Relaxed structures from a DFT study of interstitial Ru in CeO2 (Fm-3m)

They can include metastable forms and reference structures, such as a clean host or a free molecule. Learned potentials proposed many of the starting structures, and made any amorphous part.

A periodic cell (Ce20O40Ru, charge +2), relaxed in r2SCAN:
61
Lattice="-2.7188 5.4377 8.1565 8.1565 5.4377 2.7188 -8.1565 5.4377 -2.7188" pbc="T T T"
O -6.771 6.807 -1.446
Ce -2.72 2.717 -0.001
Ce -5.408 5.418 -0.015
Ce -0.005 5.437 0.001
Ce -2.718 8.159 -0.002
O -6.636 6.619 1.223
O -1.328 6.766 1.348
O 1.343 6.775 1.347
O -4.043 4.051 1.357
O -1.334 4.071 1.377
O 1.379 4.098 1.368
O 4.047 4.108 1.361
O -3.965 6.772 1.374
O -4.085 9.523 1.353
O -1.397 9.493 1.366
O 1.331 9.505 1.441
O -6.884 9.273 1.454
Ce 0.07 2.656 2.572
Ce -2.696 5.412 2.713
Ce 2.727 5.434 2.715
Ce 8.124 5.456 2.726
Ce -5.291 8.095 2.674
Ce -0.02 8.13 2.707
Ru -8.157 8.155 2.715
Ce -2.73 10.861 2.704
O -7.024 9.421 3.975
O 1.359 6.703 4.064
O -4.096 6.777 4.094
O -1.401 6.793 4.054
O 4.081 6.774 4.06
O 6.767 6.777 4.105
O 1.363 9.375 4.112
O -4.125 9.524 4.082
O -1.397 9.52 4.055
O -4.029 12.224 4.071
O -9.677 9.694 4.209
O -1.133 12.328 4.175
O -1.252 3.982 4.282
Ce 2.755 8.123 5.411
Ce 0.053 10.717 5.38
Ce -5.431 10.888 5.443
Ce -0.055 5.596 5.489
Ce -2.751 8.183 5.458
Ce -2.864 13.658 5.475
O 1.253 12.33 6.587
O -1.274 12.477 6.698
O -4.114 6.826 6.795
O 1.397 6.793 6.814
O -1.363 6.937 6.759
O -6.767 9.535 6.766
O -4.08 9.537 6.808
O 1.402 9.518 6.813
O 4.094 9.533 6.773
O -1.359 9.609 6.805
O -4.071 12.223 6.798
O -6.758 12.257 6.787
Ce 0.018 8.181 8.162
Ce 2.701 10.897 8.159
Ce -0.07 13.659 8.298
O 3.967 9.537 9.495
O 1.334 12.24 9.49

A periodic cell (Ce20O40Ru, charge +4), relaxed in r2SCAN:
61
Lattice="-2.7188 5.4377 8.1565 8.1565 5.4377 2.7188 -8.1565 5.4377 -2.7188" pbc="T T T"
O -4.083 4.1 -1.362
O -4.065 6.792 -1.351
O -6.771 6.78 -1.348
Ce -2.719 2.718 -0.001
Ce -5.422 5.433 -0.005
Ce -0.017 5.434 -0.003
Ce -2.716 8.155 -0.005
O -4.067 4.083 1.343
O -1.372 6.791 1.346
O 1.333 6.779 1.342
O -1.373 9.52 1.345
O 1.335 9.532 1.343
O -1.354 4.1 1.356
O 1.384 4.093 1.37
O 4.09 4.083 1.369
O -4.076 6.776 1.361
O 4.073 6.776 1.358
O -4.075 9.536 1.361
O -6.916 6.92 1.488
Ce 0.013 2.717 2.546
Ce -2.723 5.44 2.7
Ce 2.735 5.441 2.715
Ce 8.14 5.438 2.72
Ru -8.156 8.156 2.716
Ce -5.265 8.155 2.731
Ce -0.032 8.157 2.691
Ce -2.72 10.872 2.701
O -9.397 9.393 3.945
O 1.375 6.794 4.047
O -6.928 9.39 3.956
O 1.376 9.517 4.049
O -4.064 12.219 4.049
O -4.092 6.78 4.102
O -1.386 6.793 4.059
O 4.091 6.791 4.063
O 6.803 6.775 4.073
O -4.093 9.533 4.101
O -1.386 9.517 4.059
O -1.228 3.954 4.196
O 1.243 3.954 4.205
O -1.23 12.357 4.194
Ce 0.001 5.627 5.435
Ce 2.743 8.155 5.402
Ce -0.001 10.683 5.434
Ce -2.891 13.592 5.422
Ce -2.742 8.158 5.466
Ce -5.433 10.88 5.451
O -1.239 12.359 6.662
O 1.229 12.356 6.676
O -4.09 6.792 6.807
O -1.377 6.794 6.821
O 1.387 6.793 6.81
O -4.091 9.519 6.808
O -1.375 9.517 6.822
O 1.387 9.516 6.81
O 4.093 9.531 6.768
O -4.079 12.212 6.789
Ce 0.033 8.155 8.176
Ce 2.72 10.871 8.169
Ce -0.016 13.593 8.326
O 4.077 9.538 9.507

A periodic cell (Ce20O40Ru, charge +3, atomic moments summing to 1 μB), relaxed in r2SCAN:
61
Lattice="-2.7188 5.4377 8.1565 8.1565 5.4377 2.7188 -8.1565 5.4377 -2.7188" pbc="T T T"
O -6.769 6.79 -1.418
Ce -2.718 2.719 -0.003
Ce -5.423 5.439 0.006
Ce -0.015 5.436 0.006
Ce -2.718 8.155 -0.004
O -6.733 6.725 1.305
O -1.348 6.773 1.348
O 1.339 6.782 1.345
O -4.06 4.065 1.356
O -1.344 4.076 1.371
O 1.379 4.092 1.368
O 4.066 4.1 1.366
O -4.01 6.777 1.372
O -4.085 9.53 1.357
O -1.381 9.498 1.351
O 1.331 9.522 1.412
Ce 0.043 2.675 2.55
Ce -2.708 5.424 2.702
Ce 2.733 5.438 2.706
Ce -5.278 8.118 2.696
Ce -0.032 8.138 2.702
Ru -8.156 8.156 2.716
Ce -2.721 10.862 2.693
O -6.986 9.408 3.965
O 1.369 6.737 4.059
O -4.096 6.778 4.095
O -1.397 6.791 4.058
O 4.085 6.784 4.061
O 6.786 6.771 4.088
O 1.368 9.429 4.085
O -4.119 9.528 4.088
O -1.393 9.523 4.056
O -9.579 9.586 4.127
O -4.038 12.221 4.061
O 1.255 3.881 4.186
O -1.169 12.342 4.186
O -1.242 3.967 4.251
Ce 2.749 8.138 5.412
Ce 0.034 10.7 5.403
Ce -0.035 5.612 5.466
Ce -2.749 8.174 5.459
Ce -5.434 10.889 5.459
Ce -2.879 13.629 5.455
O 1.242 12.344 6.618
O -1.255 12.431 6.683
O -4.097 6.808 6.795
O 1.393 6.789 6.813
O -1.368 6.882 6.785
O -6.786 9.54 6.781
O -4.084 9.527 6.809
O 1.396 9.521 6.811
O 4.096 9.533 6.775
O -1.368 9.575 6.811
O -4.071 12.219 6.795
O -6.776 12.251 6.8
Ce 0.032 8.173 8.168
Ce 2.708 10.887 8.168
Ce -0.043 13.636 8.319
O 4.01 9.536 9.498
O 1.345 12.235 9.499
Ce 5.424 10.873 10.863

A periodic cell (Ce39O78Ru, charge +2), relaxed in r2SCAN:
118
Lattice="-8.1565 5.4377 8.1565 -8.1565 -8.1565 5.4377 8.1565 5.4377 8.1565" pbc="T T T"
O -1.363 -1.389 1.365
Ce -2.687 -0.045 2.685
O -3.911 1.189 3.913
O -4.072 -4.135 4.072
O -4.072 -1.48 4.071
O -1.34 -1.386 4.101
O -1.237 1.35 4.072
O 1.417 1.366 4.085
Ce -2.694 -2.752 5.438
Ce -5.373 -0.154 5.374
Ce 0.038 -0.026 5.442
Ru -5.438 2.719 5.437
Ce -2.559 2.652 5.371
Ce 2.719 2.72 5.437
Ce -5.43 -5.401 5.458
O -4.174 1.457 6.571
O -6.703 1.596 6.704
O -4.308 3.981 6.7
O -6.774 -6.76 6.815
O -4.068 -4.06 6.804
O -6.784 -4.034 6.797
O -1.334 -1.387 6.817
O -6.794 -1.298 6.795
O -4.039 -1.345 6.799
O -1.368 1.319 6.804
O 1.361 1.349 6.804
O -1.416 4.066 6.795
O 1.315 4.069 6.786
O 4.02 4.074 6.788
O -6.964 4.251 6.961
Ce -8.121 -5.423 8.136
Ce 2.707 5.404 8.124
Ce -5.439 -2.707 8.168
Ce -8.172 -0.003 8.177
Ce -2.709 -0.009 8.162
Ce -0.002 2.715 8.16
Ce -5.502 2.789 8.316
O -9.525 -4.066 9.483
O -6.798 -4.064 9.514
O -4.08 -4.066 9.508
O -9.515 -1.361 9.501
O -6.812 -1.352 9.515
O -4.093 -1.338 9.495
O -1.385 -1.33 9.494
O -9.531 1.337 9.531
O 1.349 1.343 9.507
O -6.833 1.358 9.515
O -4.09 1.375 9.472
O -1.379 1.377 9.511
O 4.056 4.044 9.496
O -4.064 4.118 9.507
O -1.357 4.095 9.521
O 1.338 4.058 9.502
O -6.799 4.096 9.633
Ce -8.159 -2.715 10.875
Ce -2.757 -2.69 10.87
Ce -10.871 -0.013 10.877
Ce -5.445 -0.003 10.877
Ce -0.025 0.035 10.873
Ce -8.175 2.715 10.911
Ce -2.72 2.731 10.874
Ce 2.711 2.684 10.853
Ce -0.01 5.424 10.861
Ce -5.426 5.473 10.906
O -9.515 -1.374 12.237
O -6.807 -1.363 12.231
O -4.096 -1.355 12.183
O -1.379 -1.33 12.21
O 1.352 -1.237 12.241
O -9.512 1.333 12.245
O -4.08 1.365 12.216
O -1.363 1.388 12.223
O 1.353 1.418 12.239
O -4.069 4.084 12.237
O -1.36 4.095 12.231
O 1.35 4.111 12.201
O -4.034 6.808 12.244
O -1.303 6.812 12.235
O -12.225 -1.39 12.267
O -6.795 1.355 12.252
O -6.779 4.075 12.285
O 1.59 6.896 12.331
Ce -10.866 -2.703 13.606
Ce -0.032 -2.672 13.626
Ce -8.156 -0.01 13.593
Ce -2.701 0.006 13.557
Ce -5.431 2.724 13.591
Ce -0.004 2.734 13.591
Ce -2.717 5.436 13.593
Ce -0.16 8.226 13.66
O -4.076 -1.375 14.835
O -9.518 -1.374 14.947
O -1.355 -1.328 14.946
O -1.345 1.384 14.936
O -6.812 -1.397 14.961
O -12.213 -1.337 14.966
O -9.497 1.344 14.957
O -6.786 1.346 14.996
O -4.043 1.363 14.953
O -6.782 4.059 14.973
O -4.062 4.073 14.952
O -1.361 4.082 14.966
O -4.078 6.786 14.954
O -1.351 6.788 14.985
O -1.481 9.528 14.959
Ce -5.373 -0.068 16.152
Ce -10.873 0.006 16.308
Ce -8.166 2.73 16.306
Ce -2.703 2.724 16.291
Ce -5.437 5.428 16.3
Ce -2.754 8.145 16.332
O -9.508 1.402 17.664
O -4.081 4.019 17.672
O -6.836 4.065 17.669
O -4.092 6.755 17.671
O -4.173 1.125 17.764
O -6.702 1.263 17.898
Ce -5.502 2.874 19.094

A periodic cell (Ce39O78Ru, charge +4), relaxed in r2SCAN:
118
Lattice="-8.1565 5.4377 8.1565 -8.1565 -8.1565 5.4377 8.1565 5.4377 8.1565" pbc="T T T"
O -1.372 -1.344 1.376
Ce -2.699 -0.031 2.699
O -4.076 -4.079 4.078
O -4.062 -1.355 4.069
O -1.358 -1.363 4.08
O -1.369 1.346 4.057
O 1.356 1.364 4.074
O -4.204 1.482 4.206
Ce -2.704 -2.736 5.438
Ce -5.438 -0.19 5.441
Ce 0.021 -0.017 5.43
Ru -5.438 2.719 5.438
Ce -2.53 2.719 5.438
Ce 2.719 2.719 5.438
Ce -5.438 -5.411 5.454
O -6.672 1.486 6.675
O -4.203 1.486 6.676
O -6.673 3.956 6.67
O -4.203 3.956 6.67
O -6.801 -6.782 6.794
O -6.794 -4.066 6.801
O -4.081 -4.066 6.802
O -1.347 -1.374 6.813
O -6.817 -1.346 6.822
O -4.058 -1.347 6.821
O -1.368 1.337 6.811
O 1.356 1.355 6.793
O -1.369 4.093 6.821
O 1.356 4.073 6.802
O 4.081 4.074 6.802
Ce -8.136 -5.43 8.14
Ce 2.719 5.402 8.145
Ce -5.438 -2.73 8.192
Ce -8.177 -0.02 8.188
Ce -2.699 -0.02 8.188
Ce 0.02 2.711 8.174
Ce -5.438 2.722 8.346
O -9.524 -4.056 9.502
O -6.8 -4.073 9.521
O -4.075 -4.073 9.52
O -6.801 -1.355 9.53
O -4.076 -1.355 9.531
O -9.505 -1.344 9.501
O -1.372 -1.344 9.5
O -6.815 1.35 9.512
O 1.362 1.348 9.511
O -9.517 1.362 9.52
O -4.062 1.35 9.511
O -1.359 1.362 9.52
O -6.816 4.103 9.503
O -4.06 4.103 9.503
O -1.347 4.093 9.531
O 1.356 4.064 9.521
O 4.082 4.064 9.52
Ce -8.136 -2.701 10.883
Ce -2.739 -2.701 10.883
Ce -10.861 0.018 10.876
Ce -5.438 -0.016 10.902
Ce -0.015 0.018 10.876
Ce -8.171 2.719 10.893
Ce -2.705 2.719 10.893
Ce 2.719 2.692 10.86
Ce -0.02 5.407 10.856
Ce -5.438 5.473 10.887
O -12.219 -1.364 12.246
O -9.515 -1.355 12.232
O -6.795 -1.364 12.247
O -4.081 -1.364 12.247
O -1.36 -1.355 12.233
O -9.516 1.36 12.236
O -6.799 1.359 12.234
O -4.077 1.359 12.236
O -1.359 1.359 12.234
O 1.357 1.359 12.235
O -6.795 4.083 12.224
O -4.081 4.082 12.223
O -1.36 4.074 12.237
O 1.343 4.082 12.224
O -4.075 6.802 12.231
O -1.351 6.783 12.212
O 1.483 6.919 12.363
Ce -10.855 -2.687 13.614
Ce -0.02 -2.688 13.615
Ce -8.171 -0.001 13.577
Ce -2.704 0 13.577
Ce -5.438 2.735 13.568
Ce -0.014 2.701 13.594
Ce -2.74 5.42 13.587
Ce -0.189 8.157 13.594
O -9.529 -1.374 14.939
O -1.347 -1.374 14.938
O -12.231 -1.345 14.949
O -9.516 1.358 14.95
O -6.8 4.074 14.94
O -4.075 4.074 14.94
O -4.075 6.793 14.949
O -6.816 -1.384 14.966
O -4.059 -1.384 14.967
O -6.815 1.369 14.959
O -4.062 1.369 14.958
O -1.359 1.358 14.95
O -1.371 4.063 14.968
O -1.351 6.775 14.969
O -1.35 9.531 14.976
Ce -5.438 -0.003 16.124
Ce -10.896 0.008 16.296
Ce -8.177 2.739 16.282
Ce -2.699 2.739 16.282
Ce -5.438 5.449 16.278
Ce -2.74 8.149 16.331
O -6.817 4.066 17.649
O -4.059 4.065 17.649
O -9.508 1.382 17.659
O -4.081 6.785 17.669
O -6.673 1.232 17.794
O -4.203 1.233 17.795
Ce -5.438 2.908 19.029
O -6.813 4.074 20.401

A periodic cell (Ce39O78Ru, charge +3, atomic moments summing to 1 μB), relaxed in r2SCAN:
118
Lattice="-8.1565 5.4377 8.1565 -8.1565 -8.1565 5.4377 8.1565 5.4377 8.1565" pbc="T T T"
O -1.368 -1.368 1.37
Ce -2.703 -0.023 2.701
O -4.01 1.29 4.012
O -4.074 -4.114 4.076
O -4.068 -1.433 4.07
O -1.352 -1.37 4.094
O -1.287 1.349 4.063
O 1.394 1.365 4.08
Ce -2.699 -2.745 5.439
Ce -5.401 -0.176 5.4
Ce 0.03 -0.02 5.439
Ru -5.438 2.719 5.438
Ce -2.54 2.678 5.4
Ce 2.718 2.719 5.437
Ce -5.436 -5.407 5.458
O -4.19 1.471 6.609
O -6.689 1.555 6.69
O -4.271 3.966 6.684
O -6.786 -6.777 6.802
O -6.789 -4.051 6.799
O -4.074 -4.064 6.804
O -1.34 -1.381 6.816
O -6.802 -1.318 6.806
O -4.049 -1.347 6.809
O -1.369 1.327 6.807
O 1.36 1.352 6.797
O -1.398 4.077 6.804
O 1.333 4.07 6.79
O 4.043 4.073 6.795
O -6.866 4.148 6.863
Ce -8.126 -5.431 8.134
Ce 2.711 5.402 8.132
Ce -5.44 -2.722 8.179
Ce -8.176 -0.011 8.181
Ce -2.705 -0.013 8.173
Ce 0.009 2.714 8.162
Ce -5.476 2.762 8.336
O -9.526 -4.064 9.49
O -6.799 -4.07 9.518
O -4.081 -4.07 9.516
O -9.51 -1.355 9.502
O -6.807 -1.354 9.522
O -4.087 -1.347 9.51
O -1.38 -1.337 9.497
O -9.526 1.35 9.527
O 1.354 1.345 9.508
O -6.827 1.354 9.511
O -4.081 1.365 9.487
O -1.37 1.372 9.514
O -4.064 4.111 9.506
O -1.354 4.094 9.525
O 1.343 4.06 9.51
O 4.066 4.058 9.51
O -6.808 4.098 9.585
Ce -8.149 -2.712 10.877
Ce -2.749 -2.699 10.874
Ce -10.868 0 10.874
Ce -5.442 -0.006 10.888
Ce -0.021 0.026 10.874
Ce -8.176 2.72 10.904
Ce -2.716 2.723 10.883
Ce 2.716 2.688 10.855
Ce -0.013 5.417 10.861
Ce -5.431 5.474 10.9
O -9.515 -1.365 12.235
O -6.8 -1.364 12.236
O -4.087 -1.361 12.208
O -1.368 -1.348 12.219
O -9.516 1.346 12.241
O -6.797 1.357 12.245
O -4.079 1.362 12.225
O -1.36 1.373 12.228
O 1.354 1.395 12.237
O -4.076 4.082 12.232
O -1.361 4.085 12.234
O 1.346 4.097 12.211
O -4.052 6.805 12.242
O -1.321 6.799 12.228
O -12.222 -1.379 12.259
O -6.789 4.08 12.262
O 1.551 6.909 12.348
Ce -10.864 -2.698 13.609
Ce -0.017 -2.696 13.612
Ce -8.16 -0.005 13.586
Ce -2.7 0 13.566
Ce -5.435 2.724 13.581
Ce -0.009 2.719 13.595
Ce -2.728 5.431 13.592
Ce -0.18 8.197 13.632
O -9.523 -1.375 14.945
O -4.068 -1.378 14.884
O -1.352 -1.35 14.943
O -1.351 1.37 14.943
O -4.069 4.073 14.948
O -6.813 -1.392 14.963
O -12.219 -1.341 14.959
O -9.506 1.347 14.955
O -6.796 1.354 14.984
O -4.051 1.365 14.958
O -6.789 4.066 14.96
O -1.366 4.074 14.967
O -4.077 6.79 14.951
O -1.351 6.783 14.979
O -1.433 9.527 14.969
Ce -5.401 -0.043 16.134
Ce -10.885 0.005 16.307
Ce -8.171 2.732 16.296
Ce -2.7 2.73 16.288
Ce -5.436 5.441 16.29
Ce -2.751 8.15 16.335
O -9.508 1.393 17.663
O -4.074 4.037 17.663
O -6.827 4.065 17.66
O -4.088 6.77 17.67
O -4.188 1.164 17.78
O -6.686 1.247 17.861
Ce -5.476 2.895 19.069
O -6.808 4.153 20.399

A periodic cell (Ce20O40Ru, charge +2), relaxed in r2SCAN:
61
Lattice="-2.7188 5.4377 8.1565 8.1565 5.4377 2.7188 -8.1565 5.4377 -2.7188" pbc="T T T"
O -6.821 7.01 -1.407
O -4.229 6.678 -1.236
Ce -2.723 2.689 -0.054
Ce -5.456 5.107 -0.032
Ru -5.454 7.784 -0.03
Ce -2.586 8.217 0.044
O 1.239 4.23 1.215
O -6.68 6.68 1.174
O -1.458 4.093 1.325
O 1.367 6.88 1.346
O -4.088 7.012 1.347
O -1.297 9.533 1.333
O 1.335 9.529 1.289
O -4.09 4.093 1.367
O -1.359 6.789 1.367
O -3.997 9.673 1.442
O 3.844 3.78 1.555
Ce -0.168 2.777 2.615
Ce -2.738 5.465 2.702
Ce 2.702 5.503 2.686
Ce -0.037 8.128 2.709
Ce -2.733 10.898 2.697
Ce -5.403 8.224 2.834
O 1.556 3.78 3.821
O -1.336 4.139 4.045
O 6.76 6.794 4.008
O 4.032 6.882 4.032
O -9.568 9.527 4.038
O -1.374 9.548 4.025
O -6.842 9.578 4.003
O -1.359 12.28 4.045
O 1.317 6.653 4.091
O -4.09 6.798 4.07
O -1.393 6.827 4.066
O 1.317 9.374 4.094
O -4.108 9.552 4.141
O -4.105 12.247 4.072
Ce -0.063 5.465 5.443
Ce -2.736 8.198 5.408
Ce -0.006 10.895 5.361
Ce -2.736 13.612 5.404
Ce 2.723 8.126 5.453
Ce -5.469 10.893 5.453
O -4.082 6.829 6.75
O -1.383 6.796 6.746
O -6.793 9.372 6.717
O -1.365 9.551 6.673
O -1.373 12.248 6.738
O 1.34 12.271 6.72
O 1.342 6.831 6.812
O -4.103 9.548 6.788
O 4.091 9.527 6.776
O 1.366 9.576 6.81
O -4.115 12.281 6.765
Ce -0.072 8.226 7.981
Ce -2.739 5.465 8.115
Ce -2.738 10.897 8.115
Ce 2.742 10.907 8.09
Ce -0.042 13.558 8.078
O 1.365 12.092 9.442
O 4.021 9.577 9.484

A periodic cell (Ce20O40Ru, charge +4), relaxed in HSE06:
61
Lattice="-2.7188 5.4377 8.1565 8.1565 5.4377 2.7188 -8.1565 5.4377 -2.7188" pbc="T T T"
O -4.061 6.795 -1.351
O -6.768 6.781 -1.34
Ce -2.72 2.718 -0.003
Ce -5.411 5.421 -0.019
Ce -0.027 5.423 0.012
Ce -2.718 8.156 -0.003
O -4.067 4.08 1.338
O -1.378 6.794 1.345
O 1.331 6.781 1.335
O -1.377 9.518 1.345
O 1.331 9.53 1.335
O -1.352 4.099 1.36
O 1.388 4.091 1.378
O 4.095 4.08 1.369
O -4.083 6.775 1.364
O -4.082 9.537 1.364
O -6.923 6.927 1.496
Ce 0.019 2.718 2.554
Ce -2.734 5.451 2.689
Ce 2.746 5.452 2.701
Ce 8.13 5.45 2.731
Ru -8.156 8.156 2.716
Ce -5.275 8.156 2.736
Ce -0.037 8.155 2.686
Ce -2.734 10.861 2.689
O -9.39 9.384 3.936
O -6.937 9.383 3.949
O 1.376 6.791 4.047
O 1.375 9.52 4.048
O -4.056 12.219 4.046
O -4.1 6.782 4.104
O -1.387 6.791 4.059
O 4.09 6.794 4.058
O 6.805 6.775 4.079
O -4.1 9.53 4.105
O -1.387 9.52 4.059
O -1.219 3.946 4.202
O 1.234 3.946 4.215
O -1.22 12.365 4.201
Ce 0 5.623 5.435
Ce 2.749 8.156 5.398
Ce 0 10.689 5.435
Ce -2.882 13.594 5.415
Ce -2.748 8.156 5.472
Ce -5.422 10.89 5.462
O -1.233 12.367 6.654
O 1.22 12.364 6.669
O -4.09 6.794 6.812
O -1.375 6.792 6.822
O 1.388 6.79 6.81
O -6.804 9.538 6.789
O -4.09 9.517 6.812
O -1.376 9.521 6.823
O 1.387 9.52 6.81
O 4.101 9.531 6.765
O -4.074 12.212 6.787
Ce 0.039 8.156 8.182
Ce 2.734 10.859 8.18
Ce -0.02 13.593 8.317
O 4.082 9.537 9.505
O 1.353 12.212 9.509

A periodic cell (Ce20O40Ru, charge +3, net moment 1 μB), relaxed in HSE06:
61
Lattice="-2.7188 5.4377 8.1565 8.1565 5.4377 2.7188 -8.1565 5.4377 -2.7188" pbc="T T T"
O -6.782 6.797 -1.434
O -4.06 6.816 -1.347
Ce -2.719 2.718 -0.002
Ce -5.427 5.436 0.009
Ce -0.018 5.427 0.017
Ce -2.719 8.156 -0.003
O -4.063 4.069 1.345
O -6.701 6.687 1.278
O -1.341 6.771 1.342
O 1.34 6.783 1.34
O -1.378 9.495 1.342
O -1.342 4.076 1.382
O 1.38 4.091 1.373
O 4.06 4.103 1.371
O -3.996 6.784 1.387
O -4.082 9.533 1.359
O 1.345 9.515 1.428
O -6.899 9.277 1.469
Ce 0.055 2.667 2.555
Ce -2.716 5.435 2.698
Ce 2.736 5.447 2.697
Ce -5.281 8.114 2.699
Ce -0.032 8.131 2.699
Ru -8.156 8.156 2.716
Ce -2.734 10.851 2.685
O -7.022 9.405 3.961
O -1.402 9.522 4.05
O 1.365 6.714 4.06
O -4.106 6.781 4.105
O -1.398 6.788 4.05
O 4.081 6.788 4.052
O 6.778 6.771 4.1
O 1.353 9.403 4.106
O -4.134 9.524 4.093
O -4.022 12.225 4.057
O -9.612 9.625 4.154
O -1.134 12.344 4.19
O -1.236 3.966 4.282
Ce 2.753 8.134 5.406
Ce 0.038 10.696 5.397
Ce -0.037 5.615 5.472
Ce -2.753 8.178 5.463
Ce -5.423 10.898 5.466
Ce -2.876 13.635 5.451
O 1.236 12.345 6.588
O -1.257 12.472 6.681
O -4.094 6.805 6.805
O 1.402 6.789 6.819
O -1.353 6.908 6.763
O -6.778 9.54 6.77
O -4.081 9.524 6.817
O 1.398 9.523 6.819
O 4.106 9.53 6.764
O -1.364 9.598 6.81
O -4.074 12.216 6.792
Ce 0.033 8.18 8.171
Ce 2.716 10.875 8.171
Ce -0.055 13.645 8.314
O 3.996 9.527 9.483
O 1.343 12.235 9.488
Ce 5.427 10.875 10.861

A periodic cell (Ce20O40Ru, charge +2), relaxed in HSE06:
61
Lattice="-2.7188 5.4377 8.1565 8.1565 5.4377 2.7188 -8.1565 5.4377 -2.7188" pbc="T T T"
O -6.79 6.819 -1.464
Ce -2.718 2.716 -0.004
Ce -5.39 5.409 -0.018
Ce -0.011 5.433 0.02
Ce -2.72 8.155 -0.004
O -6.598 6.571 1.189
O -4.05 4.047 1.347
O -1.321 6.768 1.342
O 1.343 6.783 1.342
O -1.336 4.07 1.393
O 1.376 4.092 1.37
O 4.039 4.106 1.372
O -3.954 6.788 1.398
O -6.872 9.227 1.44
O -4.087 9.524 1.356
O -1.388 9.487 1.353
O 1.352 9.491 1.458
Ce 0.07 2.647 2.579
Ce -2.703 5.424 2.704
Ce 2.73 5.444 2.693
Ce 8.11 5.465 2.729
Ce -5.303 8.085 2.677
Ce -0.027 8.115 2.71
Ru -8.155 8.155 2.715
Ce -2.738 10.845 2.689
O -1.405 6.782 4.047
O -7.059 9.43 3.978
O 1.352 6.67 4.067
O -4.108 6.781 4.106
O 4.068 6.779 4.054
O 6.754 6.78 4.117
O 1.341 9.343 4.135
O -4.15 9.523 4.084
O -1.408 9.521 4.053
O -4.007 12.226 4.067
O -9.714 9.74 4.242
O -1.097 12.319 4.173
O -1.254 3.988 4.312
Ce 2.752 8.119 5.415
Ce 0.062 10.722 5.371
Ce -0.06 5.59 5.498
Ce -2.752 8.191 5.456
Ce -5.42 10.906 5.461
Ce -2.855 13.665 5.474
O 1.255 12.322 6.557
O -1.34 6.969 6.734
O -1.284 12.523 6.709
O -4.105 6.826 6.802
O 1.407 6.79 6.817
O -6.753 9.531 6.753
O -4.068 9.533 6.816
O 1.404 9.529 6.823
O 4.107 9.532 6.763
O -1.351 9.642 6.804
O -4.069 12.225 6.795
O -6.768 12.261 6.798
Ce 0.027 8.195 8.162
Ce 2.703 10.887 8.168
Ce -0.068 13.663 8.29
O 3.954 9.522 9.473
O 1.336 12.241 9.475

A periodic cell (Ce20O40Ru, charge +4), relaxed in DD-RSH-CAM:
61
Lattice="-2.7188 5.4377 8.1565 8.1565 5.4377 2.7188 -8.1565 5.4377 -2.7188" pbc="T T T"
O -6.767 6.783 -1.336
O -4.059 6.797 -1.349
Ce -2.721 2.718 -0.002
Ce -5.406 5.411 -0.028
Ce -0.033 5.414 0.021
Ce -2.718 8.156 -0.003
O -4.065 4.078 1.337
O -1.38 6.797 1.343
O 1.33 6.782 1.331
O -1.379 9.515 1.344
O 1.33 9.529 1.331
O -1.347 4.1 1.361
O 1.389 4.09 1.382
O 4.097 4.077 1.371
O -4.083 6.774 1.369
O -4.082 9.537 1.368
O -6.925 6.93 1.499
Ce 0.026 2.717 2.56
Ce -2.743 5.46 2.683
Ce 2.751 5.462 2.692
Ce 8.125 5.459 2.741
Ru -8.156 8.156 2.716
Ce -5.281 8.156 2.743
Ce -0.041 8.156 2.683
Ce -2.742 10.851 2.684
O -9.388 9.382 3.933
O -6.94 9.38 3.947
O 1.376 6.79 4.047
O 1.375 9.521 4.048
O -4.052 12.221 4.045
O -4.104 6.783 4.105
O -1.387 6.79 4.059
O 4.092 6.796 4.057
O 6.809 6.774 4.079
O -4.104 9.528 4.105
O -1.387 9.521 4.059
O -1.216 3.944 4.204
O 1.232 3.944 4.217
O -1.217 12.367 4.203
Ce 0 5.625 5.435
Ce 2.752 8.156 5.393
Ce 0 10.687 5.435
Ce -2.877 13.593 5.409
Ce -2.749 8.156 5.476
Ce -5.413 10.9 5.467
O -1.23 12.369 6.651
O 1.218 12.367 6.667
O -4.092 6.796 6.814
O -1.376 6.791 6.822
O 1.388 6.789 6.81
O -6.808 9.539 6.789
O -4.091 9.514 6.814
O -1.376 9.522 6.823
O 1.387 9.521 6.809
O 4.105 9.529 6.765
O -4.074 12.21 6.782
Ce 0.043 8.156 8.184
Ce 2.742 10.849 8.185
Ce -0.027 13.593 8.312
O 4.083 9.538 9.501
O 1.349 12.211 9.508

A periodic cell (Ce20O40Ru, charge +3, net moment 1 μB), relaxed in DD-RSH-CAM:
61
Lattice="-2.7188 5.4377 8.1565 8.1565 5.4377 2.7188 -8.1565 5.4377 -2.7188" pbc="T T T"
O -6.805 6.8 -1.444
O -4.075 6.813 -1.333
Ce -2.719 2.718 -0.002
Ce -5.427 5.437 0.007
Ce -0.021 5.42 0.028
Ce -2.719 8.156 -0.003
O -4.074 4.076 1.331
O -6.695 6.677 1.263
O -1.342 6.78 1.339
O 1.343 6.786 1.343
O -1.362 9.499 1.328
O -1.34 4.084 1.384
O 1.377 4.088 1.37
O 4.061 4.094 1.374
O -3.99 6.794 1.405
O -4.071 9.54 1.364
O 1.368 9.511 1.439
O -6.897 9.261 1.463
Ce 0.051 2.661 2.555
Ce -2.724 5.445 2.695
Ce 2.74 5.453 2.685
Ce -5.283 8.117 2.701
Ce -0.034 8.13 2.699
Ru -8.156 8.156 2.716
Ce -2.741 10.85 2.676
O -1.4 6.784 4.042
O 4.066 6.797 4.046
O -7.033 9.407 3.955
O -1.407 9.525 4.044
O 1.357 6.705 4.066
O -4.111 6.785 4.114
O 6.76 6.778 4.112
O 1.34 9.399 4.122
O -4.149 9.52 4.094
O -4.007 12.228 4.057
O -9.618 9.634 4.168
O -1.123 12.343 4.195
O -1.238 3.965 4.295
Ce 2.753 8.134 5.408
Ce 0.039 10.696 5.398
Ce -2.873 13.632 5.449
Ce -0.038 5.615 5.472
Ce -2.752 8.177 5.462
Ce -5.415 10.899 5.475
O 1.238 12.346 6.575
O -1.34 6.912 6.747
O -1.259 12.488 6.688
O -4.083 6.798 6.819
O 1.407 6.786 6.825
O -6.76 9.533 6.757
O -4.066 9.514 6.823
O 1.4 9.528 6.828
O 4.111 9.527 6.756
O -1.357 9.606 6.804
O -4.085 12.209 6.787
Ce 0.034 8.181 8.171
Ce 2.725 10.865 8.174
Ce -0.051 13.65 8.314
O 3.99 9.518 9.465
O 1.341 12.227 9.485
Ce 5.428 10.874 10.862
